Relaxed structures: Ga2Al4NP5

In Ga2Al4NP5, every P atom was replaced by As or Sb. Each began in the structure of Ga2Al4NP5, and the atoms and the lattice relaxed within its symmetry.

Ga2Al4NAs5 (P3m1), held on the lattice of Ga2Al4NP5, relaxed in PBEsol (VASP):
{"group": "P3m1", "cell": {"a": 3.758, "c": 18.444}, "sites": [["Al", "1a", 0, 0, 0.1534], ["Al", "1a", 0, 0, 0.8579], ["Al", "1c", "2/3", "1/3", 0.3293], ["Al", "1c", "2/3", "1/3", 0.6798], ["As", "1a", 0, 0, 0.282], ["As", "1a", 0, 0, 0.6326], ["As", "1c", "2/3", "1/3", 0.1073], ["As", "1c", "2/3", "1/3", 0.4578], ["As", "1c", "2/3", "1/3", 0.8078], ["Ga", "1a", 0, 0, 0.505], ["Ga", "1c", "2/3", "1/3", 0.9793], ["N", "1a", 0, 0, 0.9579]]}
